Tetragonal Rb2WClBr5 from first principles

The starting structure is a calculated one from the Alexandria database (agm005167728).

How was it computed?
Structure relaxed by r2SCAN in our DFT code. Relaxed separately: PBEsol (our DFT code), the machine-learned potential PET-MAD-S 1.6 and mBEEF (VASP).

Computing times, on virtual CPUs of a shared AMD EPYC server
Method | k-points | One run
r2SCAN (our DFT code) | 6×6×6 | 86 s on 1 CPU
r2SCAN (VASP) | 6×6×6 | not given
PBEsol (our DFT code) | 6×6×6 | 45 s on 1 CPU
mBEEF (VASP) | 6×6×6 | not given
LAK (VASP) | 6×6×6 | not given
HSE06 (our DFT code) | 6×6×6 | 2.8 min on 8 CPUs
PET-MAD-S 1.6 | n/a | under 1 s on 1 CPU
One run is the wall time to compute the 9-atom cell from scratch, at fixed geometry with those k-points, plus any analysis of its bands, orbitals and charges, which differs between methods.

The formation energy's elemental references include the Br2 molecule. mBEEF is a meta-GGA that was fitted to molecules, solids and adsorption together. The density of states is a broadened average over interpolated bands, and can be 20% or more from the value at the Fermi level itself.

Where are the atoms?
The crystal is tetragonal (I4mm). Its primitive cell in extended XYZ format, in Å:
9
Lattice="-3.7176 3.7176 5.1502 3.7176 -3.7176 5.1502 3.7176 3.7176 -5.1502" pbc="T T T"
Cl 0 0 10.096
Br 0 0 5.213
Br -1.792 1.792 7.725
Br 1.792 1.792 7.725
Br 1.792 -1.792 7.725
Br 1.925 1.925 2.574
Rb 3.718 0 5.148
Rb 0 3.718 5.148
W 0 0 7.733

What does the calculation predict?
Property | r2SCAN | PBEsol | PET-MAD-S 1.6 | mBEEF
Formation energy (eV/atom) | −1.351 | −1.211 | −1.360 | −1.252
Volume per atom (Å³) | 31.63 | 30.18 | 31.16 | 33.16
Bulk modulus (GPa) | n/a | 14 | 14 | n/a
Density of states within 0.4 eV of E_F (states/eV per atom) | 0.82 | 0.78 | n/a | 0.86
Shear modulus (GPa) | n/a | 7 | 7 | n/a
Debye temperature from elasticity (K) | n/a | 131 | 129 | n/a

It has no band gap in r2SCAN, and the states at the Fermi level are mainly W d.

What is known of its stability?
At 0 K, PBEsol finds no imaginary vibration at the zone centre.